Computed properties of CuRuRhNiAl4 (Pm)

CuRuRhNiAl4 was modelled from Ru2RhNiAl4 (Pmm2; itself made from RuAl by substitution) by making a 2 + 2 superlattice of Ru and Cu (010) planes (on the ordered crystal's own axes).

r2SCAN: meta-GGA DFT (VASP), gave the structure
PET-OMat-S: machine-learned potential, relaxed for itself

Computing times, on virtual CPUs of a shared Intel Xeon server
Method | k-points | One run
r2SCAN (VASP) | 11×4×4 | not given
r2SCAN (GPAW) | 11×4×4 | 9.4 min on 8 CPUs
SCAN (GPAW) | 11×4×4 | 9.7 min on 8 CPUs
PET-OMat-S | n/a | under 1 s on 1 CPU
One run is the wall time to compute the 16-atom cell from scratch, at fixed geometry with those k-points, plus any analysis of its bands, orbitals and charges, which differs between methods.

The properties listed below are for a state with no moment on Ni. The density of states is a broadened average over interpolated bands, and can be 20% or more from the value at the Fermi level itself.

The crystal is monoclinic (Pm). Its primitive cell in POSCAR format:
CuRuRhNiAl4
1.0
0 2.984 0
-0.0338 0 8.3169
8.2722 0 -0.0335
Al Ni Cu Ru Rh
8 2 2 2 2
Direct
0 0.9915 0.0061
0 0.4999 0.9988
0 0.2475 0.743
0 0.7476 0.7486
0 0.9999 0.5001
0 0.5006 0.4949
0 0.2539 0.2573
0 0.7584 0.2519
0.5 0.2517 0.5024
0.5 0.7481 0.4991
0.5 0.246 0.0011
0.5 0.5084 0.2475
0.5 0.7432 0.0007
0.5 0.0087 0.256
0.5 0.0009 0.75
0.5 0.4935 0.7426

Property | Method and value
Formation energy (eV/atom) | r2SCAN gives −0.739, PET-OMat-S gives −0.677
Volume per atom (Å³) | r2SCAN gives 12.83, PET-OMat-S gives 13.13
Bulk modulus (GPa) | PET-OMat-S gives 162
Density of states within 0.4 eV of E_F (states/eV per atom) | r2SCAN gives 0.33

It has no band gap in r2SCAN.

At 0 K, PET-OMat-S finds no imaginary vibration in a supercell of 64 atoms.